V3AsO7 (R3m)

The starting structure is that of Fe3PO7 (R3m), with Fe replaced by V, and P replaced by As.

VASP relaxed the atoms and the lattice in PBE+U, with PBE PAW potentials (O, V_pv, As), a 520 eV cutoff, Gaussian smearing of 0.05 eV, U = 3.25 eV on V d and 5×5×5 k-points along the computed cell's own vectors. r2SCAN was run once at that geometry, with no U, from the same starting spins. The spins are collinear and spin–orbit coupling is left out, so no moment has an orbital part. An atom's moment is the part within a sphere round it, so the atoms' moments needn't add up to the cell's. In a test, such moments on V to Ni lay typically 0.2 to 0.4 μB from measured ordered moments. In a test, a search of spin orders like the one below ended with antiparallel spins for three in four known antiferromagnets, and with parallel ones for seven in eight ferromagnets.

Computing times, on virtual CPUs of a shared Intel Xeon server
Method | k-points | Work | Runs | Total CPU time
PBE+U (VASP) | 5×5×5 | 1 cell of 11 atoms, relaxed | 6 | 1.9 h
r2SCAN (VASP) | 5×5×5 | 1 cell of 11 atoms, fixed geometry | 1 | 7.1 min
A total includes any relaxation, mostly from another method's geometry, and further runs for band edges, spin states, other properties or references, whose cells and meshes can differ.

A machine-learned potential finds that the relaxed structure, once disturbed, distorts and gains about 40 meV per atom or more. The PBE+U formation energy is against the pure elements, each relaxed by the same method but with no U on V. It includes the fitted corrections of Wang et al. (2021) that the Materials Project uses: −0.687 eV for each O and −1.700 eV for each V. In a test on known compounds, such values lay typically 0.05 eV per atom from measured enthalpies, and over 0.18 in one case of ten. It doesn't show whether the crystal is stable against other compounds.

The crystal is trigonal (R3m). Its 11-atom cell in extended XYZ format, in Å:
11
Lattice="4.113 2.3747 2.4154 -4.113 2.3747 2.4154 0 -4.7493 2.4154" pbc="T T T"
O -2.682 1.548 2.796
O 2.682 1.548 2.796
O 0 -3.096 2.796
O 1.53 -0.883 3.532
O 0 0 5.484
O -1.53 -0.883 3.532
O 0 1.767 3.532
V 1.572 0.907 4.313
V -1.572 0.907 4.313
V 0 -1.815 4.313
As 0 0 7.243

Spin moments in μB, in the same order of atoms:
PBE+U: 0.01 0.01 0.01 −0.07 −0.01 −0.07 −0.07 1.94 1.94 1.94 0.03
r2SCAN: 0.02 0.02 0.02 −0.09 0.01 −0.09 −0.09 1.91 1.91 1.91 0.04

Net spin moment of the 11-atom cell: PBE+U gives 6.00 μB, r2SCAN gives 6.00 μB
Formation energy: PBE+U gives −2.243 eV/atom
Volume: PBE+U gives 12.87 Å³ per atom

In PBE+U the state given has parallel spins, and a gap at the computed k-points. Its spins started with sizes of 3 μB on V. The crystal was first relaxed from a start with parallel spins, and two other patterns of signs were then tried at that geometry. The first state is the one given. The nearest other had antiparallel spins that cancel, and lay 15 meV per atom of V above it. An order that wasn't tried may lie lower. The relaxation kept the symmetry of the atoms and their starting spins. Any distortions of under 0.02 Å were then averaged out.